Relaxed structures: Si4CGe3

In Si4CGe3, every Si atom was replaced by Sn or Pb. Each began in the structure of Si4CGe3, and the atoms and the lattice relaxed within its symmetry.

Si4CGe3 (Amm2), relaxed in PBEsol (VASP):
{"group": "Amm2", "cell": {"a": 3.702, "b": 7.448, "c": 10.497}, "sites": [["C", "2a", 0, 0, 0.873], ["Ge", "2a", 0, 0, 0.3702], ["Ge", "4e", 0.5, 0.2484, 0.1263], ["Si", "2b", 0.5, 0, 0.5004], ["Si", "2b", 0.5, 0, 0.9754], ["Si", "4d", 0, 0.2178, 0.7642]]}
